Relaxed structures: TaPtSe3Te

Sheets with different numbers of (100) layers were taken from layered TaPtSe3Te, stacked as in the bulk. Indices refer to the conventional cell of the ordered crystal (Cm). Each sheet stands free in vacuum, and its atoms and in-plane lattice relaxed.

A sheet of TaPtSe3Te (Cm), 1 layer, relaxed in r2SCAN+D3(BJ):
6
Lattice="6.1321 0 0 0 3.6331 0 0 0 16.5827" pbc="T T F"
Se 5.138 1.817 6.508
Se 2.066 0 7.065
Ta 5.776 0 8.195
Pt 3.297 1.817 8.36
Te 1.04 1.817 9.857
Se 4.146 0 10.02

A sheet of TaPtSe3Te (Cm), 1 layer, relaxed in rVV10:
6
Lattice="6.193 0 0 0 3.6912 0 0 0 16.5827" pbc="T T F"
Se 5.225 1.846 6.461
Se 2.081 0 7.03
Ta 5.811 0 8.191
Pt 3.343 1.846 8.355
Te 1.024 1.846 9.895
Se 4.191 0 10.072

A sheet of TaPtSe3Te (Cm), 2 layers, relaxed in r2SCAN+D3(BJ):
12
Lattice="6.1463 0 0 0 3.6366 0 0 0 22.8896" pbc="T T F"
Se 5.118 1.818 6.497
Se 2.053 0 7.071
Ta 5.768 0 8.181
Pt 3.293 1.818 8.353
Te 1.024 1.818 9.828
Se 4.151 0 10.022
Se 2.092 0 12.851
Se 5.166 1.818 13.355
Ta 2.737 1.818 14.525
Pt 0.243 0 14.669
Te 4.146 0 16.167
Se 1.092 1.818 16.331

A sheet of TaPtSe3Te (Cm), 2 layers, relaxed in rVV10:
12
Lattice="6.23 0 0 0 3.7026 0 0 0 22.8896" pbc="T T F"
Se 5.218 1.851 6.453
Se 2.076 0 7.035
Ta 5.833 0 8.175
Pt 3.353 1.851 8.343
Te 1.025 1.851 9.853
Se 4.219 0 10.07
Se 2.147 0 12.819
Se 5.228 1.851 13.318
Ta 2.749 1.851 14.532
Pt 0.252 0 14.668
Te 4.183 0 16.199
Se 1.103 1.851 16.385

A sheet of TaPtSe3Te (Cm), 3 layers, relaxed in r2SCAN+D3(BJ):
18
Lattice="6.149 0 0 0 3.6374 0 0 0 29.1965" pbc="T T F"
Se 5.114 1.819 6.496
Se 2.049 0 7.071
Ta 5.766 0 8.179
Pt 3.289 1.819 8.353
Te 1.021 1.819 9.824
Se 4.15 0 10.021
Se 2.065 0 12.837
Se 5.149 1.819 13.359
Ta 2.715 1.819 14.509
Pt 0.233 0 14.662
Te 4.126 0 16.14
Se 1.088 1.819 16.338
Se 5.174 1.819 19.161
Se 2.098 0 19.665
Ta 5.819 0 20.833
Pt 3.322 1.819 20.977
Te 1.079 1.819 22.475
Se 4.172 0 22.638

A sheet of TaPtSe3Te (Cm), 3 layers, relaxed in rVV10:
18
Lattice="6.2348 0 0 0 3.7068 0 0 0 29.1965" pbc="T T F"
Se 5.246 1.853 6.447
Se 2.103 0 7.03
Ta 5.861 0 8.167
Pt 3.38 1.853 8.338
Te 1.05 1.853 9.841
Se 4.248 0 10.063
Se 2.124 0 12.803
Se 5.215 1.853 13.318
Ta 2.735 1.853 14.512
Pt 0.248 0 14.655
Te 4.172 0 16.165
Se 1.109 1.853 16.392
Se 5.243 1.853 19.135
Se 2.088 0 19.634
Ta 5.844 0 20.845
Pt 3.343 1.853 20.981
Te 1.041 1.853 22.513
Se 4.195 0 22.695

A sheet of TaPtSe3Te (Cm), 4 layers, relaxed in r2SCAN+D3(BJ):
24
Lattice="6.149 0 0 0 3.6383 0 0 0 35.5035" pbc="T T F"
Se 5.133 1.819 6.486
Se 2.068 0 7.061
Ta 5.785 0 8.17
Pt 3.308 1.819 8.343
Te 1.04 1.819 9.813
Se 4.168 0 10.011
Se 2.071 0 12.83
Se 5.155 1.819 13.354
Ta 2.72 1.819 14.503
Pt 0.238 0 14.657
Te 4.132 0 16.131
Se 1.094 1.819 16.332
Se 5.139 1.819 19.151
Se 2.071 0 19.673
Ta 5.787 0 20.823
Pt 3.304 1.819 20.975
Te 1.048 1.819 22.454
Se 4.158 0 22.651
Se 2.08 0 25.477
Se 5.153 1.819 25.981
Ta 2.725 1.819 27.149
Pt 0.229 0 27.293
Te 4.134 0 28.791
Se 1.078 1.819 28.955

A sheet of TaPtSe3Te (Cm), 4 layers, relaxed in rVV10:
24
Lattice="6.2396 0 0 0 3.7097 0 0 0 35.5035" pbc="T T F"
Se 5.252 1.855 6.452
Se 2.108 0 7.035
Ta 5.87 0 8.17
Pt 3.385 1.855 8.341
Te 1.055 1.855 9.843
Se 4.256 0 10.065
Se 2.141 0 12.798
Se 5.237 1.855 13.314
Ta 2.754 1.855 14.506
Pt 0.266 0 14.652
Te 4.194 0 16.155
Se 1.13 1.855 16.387
Se 5.231 1.855 19.117
Se 2.083 0 19.632
Ta 5.844 0 20.823
Pt 3.354 1.855 20.967
Te 1.041 1.855 22.477
Se 4.218 0 22.703
Se 2.117 0 25.442
Se 5.201 1.855 25.939
Ta 2.722 1.855 27.15
Pt 0.217 0 27.285
Te 4.156 0 28.815
Se 1.071 1.855 28.998
